Relaxed structures: SnGeSi2O8

The Sn and Ge atoms of SnGeSi2O8 were arranged in different patterns on the sites that they share. All patterns used one cell of 24 atoms with 4 of these sites, and the atoms and the lattice relaxed.

SnGeSi2O8 (P3), relaxed in PBEsol (VASP):
{"group": "P3", "cell": {"a": 5.235, "c": 9.208}, "sites": [["Ge", "1b", "1/3", "2/3", 0.9248], ["O", "1a", 0, 0, 0.2722], ["O", "1b", "1/3", "2/3", 0.7378], ["O", "3d", 0.0168, 0.357, 0.9915], ["O", "3d", 0.1216, 0.7883, 0.5054], ["Si", "1a", 0, 0, 0.4472], ["Si", "1b", "1/3", "2/3", 0.5627], ["Sn", "1a", 0, 0, 0.0646]]}

SnGeSi2O8 (P321), P321 order with 0% unlike pairs, unstable to distortion according to a learned potential, relaxed in PBEsol (VASP):
{"group": "P321", "cell": {"a": 5.224, "c": 18.511}, "sites": [["Ge", "2d", "1/3", "2/3", 0.0307], ["O", "2d", "1/3", "2/3", 0.1236], ["O", "2d", "1/3", "2/3", 0.6448], ["O", "3e", 0, 0.3693, 0], ["O", "3f", 0, 0.3157, 0.5], ["O", "6g", 0, 0.5487, 0.2393], ["Si", "2d", "1/3", "2/3", 0.2106], ["Si", "2d", "1/3", "2/3", 0.7318], ["Sn", "2d", "1/3", "2/3", 0.5414]]}
